Relaxed structures: FeNiP4

Films of FeNiP4 with (110) faces were cut to different thicknesses. Each has the bulk's composition, and bare surfaces. Indices refer to the conventional cell of the ordered crystal (P2/m). The in-plane lattice was held at the bulk's, and all atoms relaxed.

FeNiP4 (P2/m), spin-polarized, relaxed in PBEsol:
{"group": "P2/m", "cell": {"a": 4.772, "b": 2.927, "c": 5.534, "beta": 90.09}, "sites": [["Fe", "1h", 0.5, 0.5, 0.5], ["Ni", "1a", 0, 0, 0], ["P", "2m", 0.1807, 0, 0.6259], ["P", "2n", 0.326, 0.5, 0.1335]]}

The (110) surface of FeNiP4 (P2/m), 5.0 Å film, relaxed in PBEsol (doubtful):
12
Lattice="5.5336 0 0 -0.0072 5.5981 0 0 0 16.3987" pbc="T T F"
P 4.253 4.829 6.73
P 3.06 2.021 6.976
P 0.321 3.308 7.027
P 1.566 0.426 7.092
Ni 5.079 1.242 7.116
Fe 2.367 4.03 7.558
Fe 3.166 0.569 8.841
Ni 0.454 3.357 9.283
P 3.968 4.173 9.307
P 5.212 1.291 9.372
P 2.474 2.578 9.423
P 1.274 5.369 9.669

The (110) surface of FeNiP4 (P2/m), 7.5 Å film, relaxed in PBEsol (doubtful):
18
Lattice="5.5336 0 0 -0.0072 5.5981 0 0 0 18.895" pbc="T T F"
P 3.529 2.572 6.663
P 4.817 5.324 6.743
Ni 0.009 1.757 7.108
Fe 2.849 4.541 7.179
P 2.109 0.986 7.323
P 0.792 3.809 7.285
P 4.787 0.988 9.046
P 3.482 3.818 9.053
Fe 2.77 0.267 9.447
Ni 0 3.066 9.447
P 2.052 2.314 9.842
P 0.747 5.145 9.849
P 4.741 2.323 11.61
P 3.425 5.146 11.572
Fe 2.684 1.591 11.716
Ni 5.525 4.376 11.787
P 0.717 0.808 12.152
P 2.005 3.56 12.232

The (110) surface of FeNiP4 (P2/m), 10.0 Å film, relaxed in PBEsol (doubtful):
24
Lattice="5.5336 0 0 -0.0072 5.5981 0 0 0 21.3913" pbc="T T F"
P 3.531 2.68 6.666
P 4.816 5.418 6.774
Ni 0.011 1.857 7.129
Fe 2.852 4.632 7.244
P 2.106 1.08 7.326
P 0.794 3.901 7.339
P 4.782 1.062 9.034
P 3.481 3.899 9.097
Fe 2.759 0.385 9.508
Ni 0.007 3.137 9.519
P 0.731 5.219 9.847
P 2.064 2.402 9.928
P 4.802 2.446 11.544
P 3.47 5.264 11.463
Fe 2.782 1.683 11.884
Ni 5.526 4.529 11.873
P 2.052 3.767 12.295
P 0.759 1.005 12.358
P 3.435 0.988 14.066
Fe 2.681 3.034 14.148
P 4.739 3.765 14.053
Ni 5.53 0.211 14.263
P 0.717 2.248 14.618
P 2.002 4.986 14.725
